NbV2Sb (Ama2)

NbV2Sb was modelled from Nb3Si (Pm-3n) by replacing 66.7% of the Nb by V in an ordered pattern, then replacing Si by Sb.

r2SCAN: meta-GGA DFT (our DFT code), gave the structure
HSE06: hybrid DFT (our DFT code), relaxed for itself
PBEsol: plane-wave DFT (our DFT code), relaxed for itself

Computing times, on virtual CPUs of a shared AMD EPYC server
Method | k-points | One run
r2SCAN (our DFT code) | 7×7×7 | 89 s on 1 CPU
PBEsol (our DFT code) | 7×7×7 | 56 s on 1 CPU
MS1 (VASP) | 7×7×7 | not given
r2SCAN+D3(BJ) (our DFT code) | 7×7×7 | 2.7 min on 2 CPUs
HSE06 (our DFT code) | 6×6×6 | 1.9 min on 4 CPUs
HISS+SOC (our DFT code) | 6×6×6 | 5.3 min on 16 CPUs
One run is the wall time to compute the 8-atom cell from scratch, at fixed geometry with those k-points, plus any analysis of its bands, orbitals and charges, which differs between methods.

HSE06 tends to make a metal's bands too wide and its moments too large, so a GGA is often nearer to measurement. The density of states is a broadened average over interpolated bands, and can be 20% or more from the value at the Fermi level itself.

The crystal is orthorhombic (Ama2). Its primitive cell in POSCAR format:
NbV2Sb
1.0
5.0548 0.0215 0
0 0 5.0349
-0.017 -5.0548 0
Sb Nb V
2 2 4
Direct
0.9863 0 0.988
0.512 0.5 0.5137
0.2512 0 0.4959
0.0041 0.5 0.2488
0.7511 0 0.4907
0.493 0.75 0.007
0.493 0.25 0.007
0.0093 0.5 0.7489

Property | Method and value
Formation energy (eV/atom) | r2SCAN gives −0.259, HSE06 gives −0.337, PBEsol gives −0.247
Volume per atom (Å³) | r2SCAN gives 16.08, HSE06 gives 15.84, PBEsol gives 15.72
Bulk modulus (GPa) | r2SCAN gives 181, HSE06 gives 190, PBEsol gives 186
Density of states at E_F (states/eV per atom) | r2SCAN gives 0.54, HSE06 gives 0.27, PBEsol gives 0.64
Shear modulus (GPa) | r2SCAN gives 83, PBEsol gives 86
Debye temperature from elasticity (K) | r2SCAN gives 420, PBEsol gives 427

It has no band gap in r2SCAN, and the states at the Fermi level are mainly V d. It has none in HSE06 either.

At 0 K, PBEsol finds no imaginary vibration at the zone centre.